VNb5N6 (P-6m2)

This crystal was modelled from TaNb5N6 (P-6m2; itself made from NbN by substitution) by replacing Ta by V.

Method
PBE: plane-wave DFT (VASP), gave the structure
PET-OMat-S: machine-learned potential, relaxed for itself

Computing times, on virtual CPUs of a shared server
Method | k-points | One run
PBE (VASP) | 12×12×2 | 4.1 min on 1 CPU
PET-OMat-S | n/a | under 1 s on 1 CPU
One run is the wall time to compute the 12-atom cell from scratch, at fixed geometry with those k-points, plus any analysis of its bands, orbitals and charges, which differs between methods.

The density of states is a broadened average over interpolated bands, and can be 20% or more from the value at the Fermi level itself.

Structure
The crystal is hexagonal (P-6m2). Its primitive cell in fractional coordinates:
a, b, c = 2.957, 2.957, 16.471 Å; α, β, γ = 90°, 90°, 120°
N 0 0 0.746
N 0 0 0.577
N 0 0 0.0847
N 0 0 0.9153
N 0 0 0.423
N 0 0 0.254
Nb 0.6667 0.3333 0.8304
Nb 0.3333 0.6667 0.6608
Nb 0.6667 0.3333 0.1696
Nb 0.3333 0.6667 0
Nb 0.3333 0.6667 0.3392
V 0.6667 0.3333 0.5

Properties
Property | PBE | PET-OMat-S
Formation energy (eV/atom) | −1.116 | −1.048
Volume per atom (Å³) | 10.40 | 10.58
Bulk modulus (GPa) | n/a | 317
Density of states within 0.4 eV of E_F (states/eV per atom) | 0.28 | n/a

It has no band gap in PBE, and the states at the Fermi level are mainly Nb d and V d.

Stability
At 0 K, PET-OMat-S finds no imaginary vibration in a supercell of 48 atoms.